Relaxed structures: La5Sb3

In La5Sb3, one Sb atom in 12 was replaced by Ga or Bi. All runs used one cell of 32 atoms, in which the atoms and the lattice relaxed.

La5Sb3 (P63/mcm), relaxed in PBEsol (VASP):
{"group": "P6_3/mcm", "cell": {"a": 9.45, "c": 6.53}, "sites": [["La", "4d", "1/3", "2/3", 0], ["La", "6g", 0, 0.2573, 0.75], ["Sb", "6g", 0, 0.3834, 0.25]]}

Ga substituting for Sb in La5Sb3 (P63/mcm), 1 in 12, relaxed in PBEsol (VASP):
{"group": "Amm2", "cell": {"a": 13.07, "b": 16.305, "c": 9.448}, "sites": [["Ga", "2a", 0, 0, 0.3832], ["La", "2a", 0, 0, 0.7399], ["La", "2b", 0.5, 0, 0.7422], ["La", "4c", 0.2501, 0, 0.2558], ["La", "4d", 0, 0.1246, 0.132], ["La", "4e", 0.5, 0.1286, 0.1297], ["La", "8f", 0.1254, 0.1638, 0.4975], ["La", "8f", 0.2504, 0.1284, 0.8715], ["La", "8f", 0.3741, 0.167, 0.5009], ["Sb", "2b", 0.5, 0, 0.3852], ["Sb", "4c", 0.25, 0, 0.6165], ["Sb", "4d", 0, 0.1921, 0.8089], ["Sb", "4e", 0.5, 0.1915, 0.8095], ["Sb", "8f", 0.2504, 0.1918, 0.1913]]}

Bi substituting for Sb in La5Sb3 (P63/mcm), 1 in 12, relaxed in PBEsol (VASP):
{"group": "Amm2", "cell": {"a": 13.071, "b": 16.409, "c": 9.454}, "sites": [["Bi", "2b", 0.5, 0, 0.3846], ["La", "2a", 0, 0, 0.7427], ["La", "2b", 0.5, 0, 0.7467], ["La", "4c", 0.2475, 0, 0.2559], ["La", "4d", 0, 0.1291, 0.129], ["La", "4e", 0.5, 0.1297, 0.1275], ["La", "8f", 0.1249, 0.1663, 0.5], ["La", "8f", 0.2496, 0.1287, 0.8709], ["La", "8f", 0.3741, 0.1683, 0.5006], ["Sb", "2a", 0, 0, 0.3831], ["Sb", "4c", 0.2508, 0, 0.6161], ["Sb", "4d", 0, 0.1916, 0.8085], ["Sb", "4e", 0.5, 0.1917, 0.808], ["Sb", "8f", 0.2496, 0.1914, 0.1916]]}
